Relaxed structures from a DFT study of interstitial Pd in SiO2 (P3221)

They can include metastable forms and reference structures, such as a clean host or a free molecule. Learned potentials proposed many of the starting structures, and made any amorphous part.

A periodic cell (O48PdSi24, charge -1, atomic moments summing to 0.7 μB), relaxed in r2SCAN:
73
Lattice="-4.9196 -8.521 0 -9.8392 0 0 0 0 -10.8317" pbc="T T T"
Si -13.464 -6.298 -10.821
Si -6.116 -1.952 -10.769
O -4.597 -1.774 -10.259
O -12.002 -6.07 -10.186
O -9.529 -1.75 -10.174
O -7.118 -6.128 -10.105
O -9.567 -7.054 -9.924
O -4.643 -6.825 -9.685
O -2.154 -2.498 -9.682
O -7.061 -2.314 -9.524
Si -10.936 -6.706 -9.132
Si -3.63 -2.272 -9.064
Si -6.06 -6.577 -8.968
Si -8.544 -2.111 -8.938
O -11.435 -8.095 -8.511
O -4.143 -3.647 -8.406
O -6.526 -7.963 -8.276
O -8.993 -3.503 -8.269
O -10.564 -5.57 -8.052
O -5.993 -5.407 -7.862
O -3.59 -1.122 -7.93
O -8.577 -0.927 -7.852
Si -9.887 -4.374 -7.254
Si -12.472 -8.318 -7.216
Si -5.067 -4.25 -7.207
Si -2.605 -0.092 -7.184
O -12.879 -6.743 -7.053
O -6.031 -3.06 -6.67
O -11.019 -3.417 -6.601
O -8.378 -7.457 -6.471
O -8.948 -4.931 -6.062
O -1.792 -0.926 -6.057
O -6.54 -0.522 -6.132
O -4.196 -4.794 -5.982
Si -13.426 -6.264 -5.468
Si -6.112 -1.937 -5.51
Pd -14.291 -8.321 -5.357
Si -8.453 -6.293 -5.351
Si -11.155 -2.336 -5.424
O -11.916 -5.939 -4.826
O -4.675 -1.754 -4.792
O -6.999 -6.024 -4.713
O -9.718 -2.078 -4.722
O -7.143 -2.465 -4.371
O -2.332 -2.806 -4.277
O -9.489 -6.746 -4.201
O -4.418 -6.201 -3.902
Si -10.992 -6.487 -3.646
Si -8.551 -2.328 -3.619
Si -3.716 -2.298 -3.618
Si -5.957 -6.407 -3.527
O -11.528 -7.873 -3.002
O -6.35 -7.902 -2.993
O -8.923 -3.703 -2.866
O -4.377 -3.51 -2.817
O -3.409 -1.091 -2.594
O -8.497 -1.142 -2.517
O -10.894 -5.406 -2.433
O -6.201 -5.389 -2.276
Si -12.472 -8.516 -1.867
Si -7.388 -8.506 -1.909
Si -9.942 -4.301 -1.76
Si -5.212 -4.269 -1.673
O -8.312 -7.318 -1.343
O -13.407 -7.409 -1.164
O -10.871 -3.121 -1.165
O -6.174 -3.199 -0.955
O -6.6 -0.635 -0.725
O -1.658 -0.632 -0.668
O -9.067 -4.926 -0.556
O -4.169 -4.906 -0.609
Si -8.5 -6.355 -0.064
Si -10.973 -2.003 -0.002

A periodic cell (O48PdSi24, charge -1, atomic moments summing to 0.7 μB), relaxed in r2SCAN:
73
Lattice="-4.9196 -8.521 0 -9.8392 0 0 0 0 -10.8317" pbc="T T T"
Pd -14.291 -8.321 -10.773
Si -8.453 -6.293 -10.766
O -11.916 -5.939 -10.242
O -4.675 -1.754 -10.208
O -6.999 -6.024 -10.129
O -9.718 -2.078 -10.138
O -7.143 -2.465 -9.787
O -2.332 -2.806 -9.693
O -9.489 -6.746 -9.617
O -4.418 -6.201 -9.318
Si -10.992 -6.487 -9.061
Si -8.551 -2.328 -9.035
Si -3.716 -2.298 -9.033
Si -5.957 -6.407 -8.943
O -11.528 -7.873 -8.418
O -6.35 -7.902 -8.409
O -8.923 -3.703 -8.282
O -4.377 -3.51 -8.233
O -3.409 -1.091 -8.01
O -8.497 -1.142 -7.933
O -10.894 -5.406 -7.848
O -6.201 -5.389 -7.692
Si -12.472 -8.516 -7.283
Si -7.388 -8.506 -7.325
Si -9.942 -4.301 -7.176
Si -5.212 -4.269 -7.089
O -8.312 -7.318 -6.759
O -13.407 -7.409 -6.58
O -10.871 -3.121 -6.581
O -6.174 -3.199 -6.371
O -6.6 -0.635 -6.141
O -1.658 -0.632 -6.084
O -9.067 -4.926 -5.972
O -4.169 -4.906 -6.025
Si -8.5 -6.355 -5.48
Si -13.464 -6.298 -5.405
Si -10.973 -2.003 -5.418
Si -6.116 -1.952 -5.353
O -12.002 -6.07 -4.77
O -4.597 -1.774 -4.843
O -9.529 -1.75 -4.758
O -7.118 -6.128 -4.689
O -9.567 -7.054 -4.508
O -4.643 -6.825 -4.269
O -2.154 -2.498 -4.266
O -7.061 -2.314 -4.108
Si -10.936 -6.706 -3.716
Si -6.06 -6.577 -3.552
Si -3.63 -2.272 -3.648
Si -8.544 -2.111 -3.522
O -11.435 -8.095 -3.095
O -4.143 -3.647 -2.99
O -6.526 -7.963 -2.86
O -8.993 -3.503 -2.854
O -10.564 -5.57 -2.636
O -3.59 -1.122 -2.514
O -5.993 -5.407 -2.446
O -8.577 -0.927 -2.436
Si -12.472 -8.318 -1.8
Si -9.887 -4.374 -1.838
Si -5.067 -4.25 -1.791
Si -2.605 -0.092 -1.768
O -12.879 -6.743 -1.637
O -6.031 -3.06 -1.254
O -11.019 -3.417 -1.185
O -8.378 -7.457 -1.055
O -6.54 -0.522 -0.716
O -8.948 -4.931 -0.646
O -4.196 -4.794 -0.566
O -1.792 -0.926 -0.641
Si -13.426 -6.264 -0.052
Si -6.112 -1.937 -0.094
Si -11.155 -2.336 -0.008
